Relaxed structures: BiSbSeTe2

In a sheet of BiSbSeTe2, every Sb atom was replaced by Ga, As or In. Each began in the structure of BiSbSeTe2, and the atoms and the in-plane lattice relaxed within its symmetry.

A sheet of BiGaSeTe2, relaxed in PBE:
10
Lattice="7.0088 0 0 0 4.2901 0 0 0 20.0212" pbc="T T F"
Te 0.916 0 5.608
Te 4.565 2.145 6.258
Ga 2.037 2.145 6.885
Bi 6.077 0 7.956
Se 0.918 2.145 9.04
Se 4.926 0 10.981
Bi 6.775 2.145 12.065
Ga 3.807 0 13.136
Te 1.278 0 13.763
Te 4.928 2.145 14.413

A sheet of BiAsSeTe2, relaxed in PBE:
10
Lattice="7.2535 0 0 0 4.1534 0 0 0 19.9737" pbc="T T F"
Te 5.962 2.077 6.437
Te 2.6 0 6.478
As 3.743 2.077 7.991
Bi 0.035 0 8.312
Se 4.744 0 9.872
Se 1.303 2.077 10.102
Bi 6.013 2.077 11.662
As 2.304 0 11.983
Te 0.085 0 13.537
Te 3.448 2.077 13.495

A sheet of BiInSeTe2, relaxed in PBE:
10
Lattice="7.4417 0 0 0 4.2668 0 0 0 20.235" pbc="T T F"
Te 2.491 0 6.642
Te 6.124 2.133 6.636
Bi 0.023 0 8.287
In 3.654 2.133 8.315
Se 4.707 0 10.06
Se 1.498 2.133 10.175
In 2.551 0 11.92
Bi 6.182 2.133 11.949
Te 0.08 0 13.599
Te 3.713 2.133 13.593

A sheet of BiGaSeTe2, held on the lattice of BiSbSeTe2, relaxed in PBE:
10
Lattice="7.4409 0 0 0 4.2839 0 0 0 20.1443" pbc="T T F"
Te 0.965 0 5.73
Te 4.665 2.142 6.488
Ga 2.079 2.142 7.023
Bi 6.388 0 8.022
Se 0.8 2.142 9.11
Se 5.403 0 11.034
Bi 7.257 2.142 12.122
Ga 4.124 0 13.122
Te 1.538 0 13.656
Te 5.239 2.142 14.414
